Relaxed structures: Mn2Fe5Al

In Mn2Fe5Al, every Al atom was replaced by Zn, Ga or In. Each began in the structure of Mn2Fe5Al, and the atoms and the lattice relaxed within its symmetry.

Mn2Fe5Al (I4/mmm), spin-polarized, relaxed in HSE12 (doubtful):
{"group": "I4/mmm", "cell": {"a": 4.541, "c": 11.184}, "sites": [["Al", "2b", 0, 0, 0.5], ["Fe", "2a", 0, 0, 0], ["Fe", "8g", 0, 0.5, 0.1194], ["Mn", "4e", 0, 0, 0.2509]]}

Mn2Fe5Zn (I4/mmm), spin-polarized, relaxed in r2SCAN (doubtful):
{"group": "I4/mmm", "cell": {"a": 3.812, "c": 13.951}, "sites": [["Fe", "2a", 0, 0, 0], ["Fe", "8g", 0, 0.5, 0.1204], ["Mn", "4e", 0, 0, 0.2477], ["Zn", "2b", 0, 0, 0.5]]}

Mn2Fe5Zn (I4/mmm), spin-polarized, relaxed in HSE12 (doubtful):
{"group": "I4/mmm", "cell": {"a": 4.032, "c": 14.07}, "sites": [["Fe", "2a", 0, 0, 0], ["Fe", "8g", 0, 0.5, 0.118], ["Mn", "4e", 0, 0, 0.2443], ["Zn", "2b", 0, 0, 0.5]]}

Mn2Fe5In (I4/mmm), held on the lattice of Mn2Fe5Al, spin-polarized, relaxed in PBEsol:
{"group": "I4/mmm", "cell": {"a": 3.864, "c": 11.608}, "sites": [["Fe", "2a", 0, 0, 0], ["Fe", "8g", 0, 0.5, 0.1378], ["In", "2b", 0, 0, 0.5], ["Mn", "4e", 0, 0, 0.2507]]}

Mn2Fe5In (I4/mmm), held on the lattice of Mn2Fe5Al, spin-polarized, relaxed in r2SCAN (doubtful):
{"group": "I4/mmm", "cell": {"a": 4.074, "c": 11.359}, "sites": [["Fe", "2a", 0, 0, 0], ["Fe", "8g", 0, 0.5, 0.136], ["In", "2b", 0, 0, 0.5], ["Mn", "4e", 0, 0, 0.25]]}
